Crystal record: PdCu6Al7 (P2/m)

PdCu6Al7 was derived from NiCu6Al7 (P2/m; itself made from AlCu by substitution) by replacing Ni by Pd.

How was it computed?
Structure relaxed by r2SCAN in our DFT code. Relaxed separately: the hybrid HSE06 (our DFT code), PBEsol (our DFT code) and BEEF-vdW (VASP).

Computing times, on virtual CPUs of a shared AMD EPYC server
Method | k-points | One run
r2SCAN (our DFT code) | 5×10×3 | 77 s on 1 CPU
PBEsol (our DFT code) | 5×10×3 | 50 s on 1 CPU
BEEF-vdW (VASP) | 5×10×3 | not given
r2SCAN+rVV10 (our DFT code) | 5×10×3 | 48 s on 1 CPU
HSE06 (our DFT code) | 5×10×3 | 72 s on 6 CPUs
One run is the wall time to compute the 14-atom cell from scratch, at fixed geometry with those k-points, plus any analysis of its bands, orbitals and charges, which differs between methods.

r2SCAN: This metal's shear constants change too much with the k-mesh or smearing to give. HSE06 tends to make a metal's bands too wide and its moments too large, so a GGA is often nearer to measurement. BEEF-vdW is a GGA with nonlocal correlation for dispersion forces, fitted with surface chemistry in mind. The density of states is a broadened average over interpolated bands, and can be 20% or more from the value at the Fermi level itself.

Where are the atoms?
Monoclinic, P2/m (No. 10), with a = 6.699 Å, b = 2.904 Å, c = 9.520 Å, β = 98.5°
Al 2m (0.291, 0, 0.424), 2m (0.144, 0, 0.722), 2m (0.434, 0, 0.147), 1a (0, 0, 0)
Pd 1f (0, 1/2, 1/2)
Cu 2n (0.147, 1/2, 0.209), 2n (0.709, 1/2, 0.065), 2n (0.575, 1/2, 0.359)

What is known of its stability?
At 0 K, PBEsol finds no imaginary vibration at the zone centre.

What does the calculation predict?
Property | r2SCAN | HSE06 | PBEsol | BEEF-vdW
Formation energy (eV/atom) | −0.299 | −0.307 | −0.288 | −0.252
Volume per atom (Å³) | 13.08 | 13.37 | 13.05 | 13.68
Bulk modulus (GPa) | 140 | n/a | 136 | n/a
Density of states within 0.4 eV of E_F (states/eV per atom) | 0.21 | 0.17 | 0.23 | 0.25
Highest phonon at Γ (cm⁻¹) | n/a | n/a | 338 | n/a

It has no band gap in r2SCAN. It has none in HSE06 either. The machine-learned potential MACE-MPA-0 has no result, as it relaxes the crystal to another structure. The force field EAM has no result, as it relaxes the crystal to another structure.